Relaxed structures: CuIrS2

Films of CuIrS2 were cut with (001) or (100) faces. Each has the bulk's composition, and bare surfaces. Indices refer to the conventional cell of the ordered crystal (C2/m). The in-plane lattice was held at the bulk's, and all atoms relaxed.

The (001) surface of CuIrS2 (C2/m), 12.2 Å film, relaxed in HSE06 (VASP):
16
Lattice="3.5661 0 0 -1.783 6.2093 0 0 0 23.6278" pbc="T T F"
S 0 2.024 6.63
Ir 1.783 3.336 7.308
Cu 0 0.002 7.444
S 0 4.83 8.068
S 1.783 2.677 9.471
Cu 0 1.203 9.97
Ir 0 4.061 10.311
S 1.783 5.45 10.985
S 0 3.544 12.643
Ir 1.783 4.933 13.317
Cu 0 1.582 13.658
S 1.783 0.107 14.157
S 1.783 4.164 15.56
Cu 0 2.783 16.184
Ir 0 5.659 16.32
S 0 0.761 16.998

The (001) surface of CuIrS2 (C2/m), 12.2 Å film, relaxed in PBEsol (GPAW):
16
Lattice="3.5573 0 0 -1.7787 6.0026 0 0 0 23.6278" pbc="T T F"
S 0 2.063 6.568
Ir 1.779 3.342 7.265
Cu 0 0.093 7.482
S 0 4.8 8.106
S 1.779 2.576 9.405
Cu 0 1.188 9.902
Ir 0 3.936 10.302
S 1.779 5.299 11.002
S 0 3.395 12.626
Ir 1.779 4.758 13.326
Cu 0 1.504 13.726
S 1.779 0.116 14.223
S 1.779 3.895 15.522
Cu 0 2.599 16.146
Ir 0 5.353 16.363
S 0 0.629 17.059

The (001) surface of CuIrS2 (C2/m), 12.2 Å film, relaxed in r2SCAN (VASP):
16
Lattice="3.5713 0 0 -1.7856 6.0974 0 0 0 23.6278" pbc="T T F"
S 0 2.018 6.547
Ir 1.786 3.315 7.253
Cu 0 0.047 7.454
S 0 4.838 8.067
S 1.786 2.596 9.419
Cu 0 1.201 9.93
Ir 0 3.998 10.298
S 1.786 5.388 10.992
S 0 3.444 12.636
Ir 1.786 4.834 13.33
Cu 0 1.534 13.697
S 1.786 0.139 14.208
S 1.786 3.994 15.561
Cu 0 2.688 16.174
Ir 0 5.517 16.375
S 0 0.716 17.081

The (100) surface of CuIrS2 (C2/m), 11.7 Å film, relaxed in HSE06 (VASP):
16
Lattice="3.5661 0 0 0 6.2776 0 0 0 24.1614" pbc="T T F"
Cu 0 1.023 6.595
S 1.783 2.101 7.826
S 0 5.292 7.849
Ir 1.783 4.242 8.99
Ir 0 1.029 9.147
S 0 3.139 10.243
S 1.783 6.26 10.231
Cu 1.783 3.683 11.727
Cu 1.783 0.011 12.434
S 0 0.555 13.918
S 1.783 3.712 13.931
Ir 0 2.665 15.015
Ir 1.783 5.73 15.172
S 1.783 1.594 16.335
S 0 4.68 16.313
Cu 0 2.672 17.567

The (100) surface of CuIrS2 (C2/m), 11.7 Å film, relaxed in PBEsol (GPAW):
16
Lattice="3.5573 0 0 0 6.2666 0 0 0 24.1614" pbc="T T F"
Cu 0 1.076 6.741
S 1.779 2.117 7.889
S 0 5.315 7.921
Ir 1.779 4.261 9.043
Ir 0 1.033 9.254
S 0 3.142 10.309
S 1.779 6.26 10.301
Cu 1.779 3.756 11.688
Cu 1.779 6.199 12.473
S 0 0.546 13.853
S 1.779 3.695 13.861
Ir 0 2.655 14.907
Ir 1.779 5.693 15.118
S 0 4.639 16.241
S 1.779 1.571 16.273
Cu 0 2.612 17.421

The (100) surface of CuIrS2 (C2/m), 11.7 Å film, relaxed in r2SCAN (VASP):
16
Lattice="3.5713 0 0 0 6.3074 0 0 0 24.1614" pbc="T T F"
Cu 0 1.103 6.699
S 1.786 2.139 7.818
S 0 5.349 7.87
Ir 1.786 4.291 9.017
Ir 0 1.038 9.22
S 0 3.158 10.31
S 1.786 6.299 10.289
Cu 1.786 3.753 11.701
Cu 1.786 6.266 12.46
S 0 0.554 13.852
S 1.786 3.72 13.873
Ir 0 2.674 14.941
Ir 1.786 5.728 15.145
S 1.786 1.573 16.343
S 0 4.67 16.292
Cu 0 2.609 17.462
